Relaxed structures: InSe

In a sheet of InSe, every Se atom was replaced by S or Te. Each began in the structure of InSe, and the atoms and the in-plane lattice relaxed within its symmetry.

A sheet of InSe, relaxed in LDA (VASP):
4
Lattice="3.9555 0 0 -1.9778 3.4256 0 0 0 18.3836" pbc="T T F"
Se 0 2.284 6.542
In 1.978 1.142 7.822
In 1.978 1.142 10.562
Se 0 2.284 11.842

A sheet of InSe, relaxed in revTPSS (VASP):
4
Lattice="4.0135 0 0 -2.0067 3.4758 0 0 0 18.3836" pbc="T T F"
Se 0 2.317 6.498
In 2.007 1.159 7.797
In 2.007 1.159 10.587
Se 0 2.317 11.886

A sheet of InS, relaxed in LDA (VASP):
4
Lattice="3.8049 0 0 -1.9025 3.2951 0 0 0 18.1511" pbc="T T F"
S 0 2.197 6.517
In 1.902 1.098 7.703
In 1.902 1.098 10.448
S 0 2.197 11.634

A sheet of InS, relaxed in revTPSS (VASP):
4
Lattice="3.8643 0 0 -1.9321 3.3465 0 0 0 18.1511" pbc="T T F"
S 0 2.231 6.472
In 1.932 1.116 7.679
In 1.932 1.116 10.472
S 0 2.231 11.679

A sheet of InTe, relaxed in revTPSS (VASP):
4
Lattice="4.3045 0 0 -2.1522 3.7278 0 0 0 18.6906" pbc="T T F"
Te 0 2.485 6.55
In 2.152 1.243 7.952
In 2.152 1.243 10.738
Te 0 2.485 12.141

A sheet of InTe, held on the lattice of InSe, relaxed in LDA (VASP):
4
Lattice="3.9556 0 0 -1.9778 3.4256 0 0 0 18.3836" pbc="T T F"
Te 0 2.284 6.291
In 1.978 1.142 7.834
In 1.978 1.142 10.55
Te 0 2.284 12.093

A sheet of InTe, held on the lattice of InSe, relaxed in revTPSS (VASP):
4
Lattice="4.0139 0 0 -2.007 3.4762 0 0 0 18.3836" pbc="T T F"
Te 0 2.317 6.246
In 2.007 1.159 7.808
In 2.007 1.159 10.576
Te 0 2.317 12.137
